Relaxed structures: LaPd2Zn2

In LaPd2Zn2, a fraction x of the Zn atoms was replaced by Hg. Every composition used one cell of 10 atoms with 4 of these sites, and the atoms and the lattice relaxed.

LaPd2Zn2 (Fmmm), relaxed in r2SCAN (our DFT code):
{"group": "Fmmm", "cell": {"a": 5.819, "b": 5.832, "c": 11.451}, "sites": [["La", "4a", 0, 0, 0], ["Pd", "8i", 0, 0, 0.3823], ["Zn", "8f", 0.25, 0.25, 0.25]]}

LaPd2Zn2 (Fmmm), relaxed in PBEsol (our DFT code):
{"group": "Fmmm", "cell": {"a": 5.712, "b": 5.721, "c": 11.552}, "sites": [["La", "4a", 0, 0, 0], ["Pd", "8i", 0, 0, 0.3848], ["Zn", "8f", 0.25, 0.25, 0.25]]}

LaPd2Zn2 (Fmmm), relaxed in BEEF-vdW (VASP):
{"group": "Fmmm", "cell": {"a": 5.841, "b": 5.852, "c": 11.933}, "sites": [["La", "4a", 0, 0, 0], ["Pd", "8i", 0, 0, 0.3855], ["Zn", "8f", 0.25, 0.25, 0.25]]}

La2Pd4Zn3Hg (C222), relaxed in PBEsol (our DFT code):
{"group": "C222", "cell": {"a": 5.7, "b": 11.975, "c": 5.715}, "sites": [["Hg", "2b", 0, 0.5, 0], ["La", "4k", 0.25, 0.25, 0.7555], ["Pd", "8l", 0.2316, 0.1395, 0.2676], ["Zn", "2a", 0, 0, 0], ["Zn", "2c", 0, 0.5, 0.5], ["Zn", "2d", 0, 0, 0.5]]}

La2Pd4Zn3Hg (C222), relaxed in BEEF-vdW (VASP):
{"group": "C222", "cell": {"a": 5.869, "b": 12.318, "c": 5.869}, "sites": [["Hg", "2b", 0, 0.5, 0], ["La", "4k", 0.25, 0.25, 0.7532], ["Pd", "8l", 0.2305, 0.1401, 0.2678], ["Zn", "2a", 0, 0, 0], ["Zn", "2c", 0, 0.5, 0.5], ["Zn", "2d", 0, 0, 0.5]]}

LaPd2ZnHg (F222), relaxed in r2SCAN (our DFT code):
{"group": "F222", "cell": {"a": 5.795, "b": 5.798, "c": 12.428}, "sites": [["Hg", "4c", 0.25, 0.25, 0.25], ["La", "4a", 0, 0, 0], ["Pd", "8g", 0, 0, 0.3933], ["Zn", "4d", 0.25, 0.25, 0.75]]}

LaPd2ZnHg (F222), relaxed in PBEsol (our DFT code):
{"group": "F222", "cell": {"a": 5.669, "b": 5.671, "c": 12.548}, "sites": [["Hg", "4c", 0.25, 0.25, 0.25], ["La", "4a", 0, 0, 0], ["Pd", "8g", 0, 0, 0.3952], ["Zn", "4d", 0.25, 0.25, 0.75]]}

LaPd2ZnHg (F222), relaxed in BEEF-vdW (VASP):
{"group": "F222", "cell": {"a": 5.84, "b": 5.843, "c": 12.938}, "sites": [["Hg", "4c", 0.25, 0.25, 0.25], ["La", "4a", 0, 0, 0], ["Pd", "8g", 0, 0, 0.396], ["Zn", "4d", 0.25, 0.25, 0.75]]}

LaPd2ZnHg (F222), relaxed in HSE06 (our DFT code):
{"group": "F222", "cell": {"a": 5.79, "b": 5.801, "c": 12.567}, "sites": [["Hg", "4c", 0.25, 0.25, 0.25], ["La", "4a", 0, 0, 0], ["Pd", "8g", 0, 0, 0.3937], ["Zn", "4d", 0.25, 0.25, 0.75]]}

La2Pd4ZnHg3 (C222), relaxed in PBEsol (our DFT code) (doubtful: two programs disagree under PBEsol):
{"group": "C222", "cell": {"a": 5.803, "b": 12.409, "c": 5.814}, "sites": [["Hg", "2a", 0, 0, 0], ["Hg", "2b", 0, 0.5, 0], ["Hg", "2d", 0, 0, 0.5], ["La", "4k", 0.25, 0.25, 0.7555], ["Pd", "8l", 0.2254, 0.3544, 0.2715], ["Zn", "2c", 0, 0.5, 0.5]]}

La2Pd4ZnHg3 (C222), relaxed in BEEF-vdW (VASP):
{"group": "C222", "cell": {"a": 5.981, "b": 12.858, "c": 5.98}, "sites": [["Hg", "2a", 0, 0, 0], ["Hg", "2b", 0, 0.5, 0], ["Hg", "2d", 0, 0, 0.5], ["La", "4k", 0.25, 0.25, 0.7534], ["Pd", "8l", 0.2212, 0.353, 0.274], ["Zn", "2c", 0, 0.5, 0.5]]}

LaPd2Hg2 (Fmmm), relaxed in r2SCAN (our DFT code):
{"group": "Fmmm", "cell": {"a": 5.965, "b": 5.969, "c": 12.606}, "sites": [["Hg", "8f", 0.25, 0.25, 0.25], ["La", "4a", 0, 0, 0], ["Pd", "8i", 0, 0, 0.397]]}

LaPd2Hg2 (Fmmm), relaxed in PBEsol (our DFT code):
{"group": "Fmmm", "cell": {"a": 5.858, "b": 5.859, "c": 12.622}, "sites": [["Hg", "8f", 0.25, 0.25, 0.25], ["La", "4a", 0, 0, 0], ["Pd", "8i", 0, 0, 0.398]]}

LaPd2Hg2 (Fmmm), relaxed in BEEF-vdW (VASP):
{"group": "Fmmm", "cell": {"a": 6.02, "b": 6.02, "c": 13.167}, "sites": [["Hg", "8f", 0.25, 0.25, 0.25], ["La", "4a", 0, 0, 0], ["Pd", "8i", 0, 0, 0.3998]]}

LaPd2Hg2 (Fmmm), relaxed in HSE06 (our DFT code):
{"group": "Fmmm", "cell": {"a": 5.952, "b": 5.954, "c": 12.73}, "sites": [["Hg", "8f", 0.25, 0.25, 0.25], ["La", "4a", 0, 0, 0], ["Pd", "8i", 0, 0, 0.397]]}
